Relaxed structures: Ba2CuO2F2

In Ba2CuO2F2, every Ba atom was replaced by Ca, Sr or Pb. Each began in the structure of Ba2CuO2F2, and the atoms and the lattice relaxed within its symmetry.

Ba2CuO2F2 (I4/mmm), relaxed in optB86b-vdW+U (VASP):
{"group": "I4/mmm", "cell": {"a": 3.908, "c": 14.524}, "sites": [["Ba", "4e", 0, 0, 0.3715], ["Cu", "2a", 0, 0, 0], ["F", "4e", 0, 0, 0.1844], ["O", "4c", 0, 0.5, 0]]}

Ba2CuO2F2 (I4/mmm), relaxed in vdW-DF2 (VASP):
{"group": "I4/mmm", "cell": {"a": 4.029, "c": 14.966}, "sites": [["Ba", "4e", 0, 0, 0.371], ["Cu", "2a", 0, 0, 0], ["F", "4e", 0, 0, 0.1871], ["O", "4c", 0, 0.5, 0]]}

Ba2CuO2F2 (I4/mmm), relaxed in r2SCAN+rVV10 (our DFT code):
{"group": "I4/mmm", "cell": {"a": 3.892, "c": 14.547}, "sites": [["Ba", "4e", 0, 0, 0.3711], ["Cu", "2a", 0, 0, 0], ["F", "4e", 0, 0, 0.1848], ["O", "4c", 0, 0.5, 0]]}

Ba2CuO2F2 (I4/mmm), relaxed in LDA (SIESTA):
{"group": "I4/mmm", "cell": {"a": 3.855, "c": 14.308}, "sites": [["Ba", "4e", 0, 0, 0.3704], ["Cu", "2a", 0, 0, 0], ["F", "4e", 0, 0, 0.1837], ["O", "4c", 0, 0.5, 0]]}

Ca2CuO2F2 (I4/mmm), unstable to distortion according to a learned potential, relaxed in PBEsol (our DFT code):
{"group": "I4/mmm", "cell": {"a": 3.761, "c": 12.432}, "sites": [["Ca", "4e", 0, 0, 0.3753], ["Cu", "2a", 0, 0, 0], ["F", "4e", 0, 0, 0.1963], ["O", "4c", 0, 0.5, 0]]}

Ca2CuO2F2 (I4/mmm), unstable to distortion according to a learned potential, relaxed in optB86b-vdW+U (VASP):
{"group": "I4/mmm", "cell": {"a": 3.769, "c": 12.453}, "sites": [["Ca", "4e", 0, 0, 0.3755], ["Cu", "2a", 0, 0, 0], ["F", "4e", 0, 0, 0.195], ["O", "4c", 0, 0.5, 0]]}

Ca2CuO2F2 (I4/mmm), unstable to distortion according to a learned potential, relaxed in vdW-DF2 (VASP):
{"group": "I4/mmm", "cell": {"a": 3.883, "c": 12.76}, "sites": [["Ca", "4e", 0, 0, 0.3753], ["Cu", "2a", 0, 0, 0], ["F", "4e", 0, 0, 0.1978], ["O", "4c", 0, 0.5, 0]]}

Ca2CuO2F2 (I4/mmm), unstable to distortion according to a learned potential, relaxed in r2SCAN+rVV10 (our DFT code):
{"group": "I4/mmm", "cell": {"a": 3.758, "c": 12.436}, "sites": [["Ca", "4e", 0, 0, 0.3752], ["Cu", "2a", 0, 0, 0], ["F", "4e", 0, 0, 0.1953], ["O", "4c", 0, 0.5, 0]]}

Ca2CuO2F2 (I4/mmm), unstable to distortion according to a learned potential, relaxed in HSE06 (our DFT code):
{"group": "I4/mmm", "cell": {"a": 3.792, "c": 12.491}, "sites": [["Ca", "4e", 0, 0, 0.3758], ["Cu", "2a", 0, 0, 0], ["F", "4e", 0, 0, 0.1967], ["O", "4c", 0, 0.5, 0]]}

Ca2CuO2F2 (I4/mmm), unstable to distortion according to a learned potential, relaxed in LDA (SIESTA):
{"group": "I4/mmm", "cell": {"a": 3.728, "c": 12.264}, "sites": [["Ca", "4e", 0, 0, 0.3746], ["Cu", "2a", 0, 0, 0], ["F", "4e", 0, 0, 0.1947], ["O", "4c", 0, 0.5, 0]]}

Sr2CuO2F2 (I4/mmm), relaxed in r2SCAN (our DFT code):
{"group": "I4/mmm", "cell": {"a": 3.827, "c": 13.488}, "sites": [["Cu", "2a", 0, 0, 0], ["F", "4e", 0, 0, 0.1899], ["O", "4c", 0, 0.5, 0], ["Sr", "4e", 0, 0, 0.3732]]}

Sr2CuO2F2 (I4/mmm), relaxed in PBEsol (our DFT code):
{"group": "I4/mmm", "cell": {"a": 3.809, "c": 13.408}, "sites": [["Cu", "2a", 0, 0, 0], ["F", "4e", 0, 0, 0.1903], ["O", "4c", 0, 0.5, 0], ["Sr", "4e", 0, 0, 0.3732]]}

Sr2CuO2F2 (I4/mmm), relaxed in optB86b-vdW+U (VASP):
{"group": "I4/mmm", "cell": {"a": 3.828, "c": 13.487}, "sites": [["Cu", "2a", 0, 0, 0], ["F", "4e", 0, 0, 0.1891], ["O", "4c", 0, 0.5, 0], ["Sr", "4e", 0, 0, 0.3733]]}

Sr2CuO2F2 (I4/mmm), relaxed in vdW-DF2 (VASP):
{"group": "I4/mmm", "cell": {"a": 3.94, "c": 13.822}, "sites": [["Cu", "2a", 0, 0, 0], ["F", "4e", 0, 0, 0.1917], ["O", "4c", 0, 0.5, 0], ["Sr", "4e", 0, 0, 0.373]]}

Sr2CuO2F2 (I4/mmm), relaxed in r2SCAN+rVV10 (our DFT code):
{"group": "I4/mmm", "cell": {"a": 3.811, "c": 13.425}, "sites": [["Cu", "2a", 0, 0, 0], ["F", "4e", 0, 0, 0.1896], ["O", "4c", 0, 0.5, 0], ["Sr", "4e", 0, 0, 0.373]]}

Sr2CuO2F2 (I4/mmm), relaxed in HSE06 (our DFT code):
{"group": "I4/mmm", "cell": {"a": 3.844, "c": 13.468}, "sites": [["Cu", "2a", 0, 0, 0], ["F", "4e", 0, 0, 0.1906], ["O", "4c", 0, 0.5, 0], ["Sr", "4e", 0, 0, 0.3739]]}

Sr2CuO2F2 (I4/mmm), relaxed in LDA (SIESTA):
{"group": "I4/mmm", "cell": {"a": 3.778, "c": 13.238}, "sites": [["Cu", "2a", 0, 0, 0], ["F", "4e", 0, 0, 0.1885], ["O", "4c", 0, 0.5, 0], ["Sr", "4e", 0, 0, 0.3724]]}

Pb2CuO2F2 (I4/mmm), unstable to distortion according to a learned potential, relaxed in r2SCAN (our DFT code):
{"group": "I4/mmm", "cell": {"a": 3.849, "c": 13.778}, "sites": [["Cu", "2a", 0, 0, 0], ["F", "4e", 0, 0, 0.1781], ["O", "4c", 0, 0.5, 0], ["Pb", "4e", 0, 0, 0.3738]]}

Pb2CuO2F2 (I4/mmm), unstable to distortion according to a learned potential, relaxed in PBEsol (our DFT code):
{"group": "I4/mmm", "cell": {"a": 3.832, "c": 13.707}, "sites": [["Cu", "2a", 0, 0, 0], ["F", "4e", 0, 0, 0.1794], ["O", "4c", 0, 0.5, 0], ["Pb", "4e", 0, 0, 0.3733]]}

Pb2CuO2F2 (I4/mmm), unstable to distortion according to a learned potential, relaxed in optB86b-vdW+U (VASP):
{"group": "I4/mmm", "cell": {"a": 3.841, "c": 13.647}, "sites": [["Cu", "2a", 0, 0, 0], ["F", "4e", 0, 0, 0.179], ["O", "4c", 0, 0.5, 0], ["Pb", "4e", 0, 0, 0.3732]]}

Pb2CuO2F2 (I4/mmm), unstable to distortion according to a learned potential, relaxed in vdW-DF2 (VASP):
{"group": "I4/mmm", "cell": {"a": 3.974, "c": 14.171}, "sites": [["Cu", "2a", 0, 0, 0], ["F", "4e", 0, 0, 0.1825], ["O", "4c", 0, 0.5, 0], ["Pb", "4e", 0, 0, 0.3722]]}

Pb2CuO2F2 (I4/mmm), unstable to distortion according to a learned potential, relaxed in r2SCAN+rVV10 (our DFT code):
{"group": "I4/mmm", "cell": {"a": 3.834, "c": 13.677}, "sites": [["Cu", "2a", 0, 0, 0], ["F", "4e", 0, 0, 0.1783], ["O", "4c", 0, 0.5, 0], ["Pb", "4e", 0, 0, 0.3732]]}

Pb2CuO2F2 (I4/mmm), unstable to distortion according to a learned potential, relaxed in HSE06 (our DFT code):
{"group": "I4/mmm", "cell": {"a": 3.86, "c": 13.84}, "sites": [["Cu", "2a", 0, 0, 0], ["F", "4e", 0, 0, 0.1782], ["O", "4c", 0, 0.5, 0], ["Pb", "4e", 0, 0, 0.3749]]}

Pb2CuO2F2 (I4/mmm), unstable to distortion according to a learned potential, relaxed in LDA (SIESTA):
{"group": "I4/mmm", "cell": {"a": 3.807, "c": 13.492}, "sites": [["Cu", "2a", 0, 0, 0], ["F", "4e", 0, 0, 0.1779], ["O", "4c", 0, 0.5, 0], ["Pb", "4e", 0, 0, 0.3722]]}

Pb2CuO2F2 (I4/mmm), held on the lattice of Ba2CuO2F2, relaxed in r2SCAN (our DFT code):
{"group": "I4/mmm", "cell": {"a": 3.909, "c": 14.639}, "sites": [["Cu", "2a", 0, 0, 0], ["F", "4e", 0, 0, 0.1666], ["O", "4c", 0, 0.5, 0], ["Pb", "4e", 0, 0, 0.3807]]}

Pb2CuO2F2 (I4/mmm), held on the lattice of Ba2CuO2F2, relaxed in PBEsol (our DFT code):
{"group": "I4/mmm", "cell": {"a": 3.88, "c": 14.504}, "sites": [["Cu", "2a", 0, 0, 0], ["F", "4e", 0, 0, 0.1702], ["O", "4c", 0, 0.5, 0], ["Pb", "4e", 0, 0, 0.3791]]}

Pb2CuO2F2 (I4/mmm), held on the lattice of Ba2CuO2F2, relaxed in optB86b-vdW+U (VASP):
{"group": "I4/mmm", "cell": {"a": 3.908, "c": 14.524}, "sites": [["Cu", "2a", 0, 0, 0], ["F", "4e", 0, 0, 0.1698], ["O", "4c", 0, 0.5, 0], ["Pb", "4e", 0, 0, 0.3795]]}

Pb2CuO2F2 (I4/mmm), held on the lattice of Ba2CuO2F2, relaxed in vdW-DF2 (VASP):
{"group": "I4/mmm", "cell": {"a": 4.029, "c": 14.966}, "sites": [["Cu", "2a", 0, 0, 0], ["F", "4e", 0, 0, 0.1776], ["O", "4c", 0, 0.5, 0], ["Pb", "4e", 0, 0, 0.3761]]}

Pb2CuO2F2 (I4/mmm), held on the lattice of Ba2CuO2F2, relaxed in r2SCAN+rVV10 (our DFT code):
{"group": "I4/mmm", "cell": {"a": 3.891, "c": 14.547}, "sites": [["Cu", "2a", 0, 0, 0], ["F", "4e", 0, 0, 0.1686], ["O", "4c", 0, 0.5, 0], ["Pb", "4e", 0, 0, 0.3795]]}

Pb2CuO2F2 (I4/mmm), held on the lattice of Ba2CuO2F2, relaxed in HSE06 (our DFT code):
{"group": "I4/mmm", "cell": {"a": 3.924, "c": 14.595}, "sites": [["Cu", "2a", 0, 0, 0], ["F", "4e", 0, 0, 0.1676], ["O", "4c", 0, 0.5, 0], ["Pb", "4e", 0, 0, 0.3813]]}

Pb2CuO2F2 (I4/mmm), held on the lattice of Ba2CuO2F2, relaxed in LDA (SIESTA):
{"group": "I4/mmm", "cell": {"a": 3.855, "c": 14.307}, "sites": [["Cu", "2a", 0, 0, 0], ["F", "4e", 0, 0, 0.171], ["O", "4c", 0, 0.5, 0], ["Pb", "4e", 0, 0, 0.3772]]}
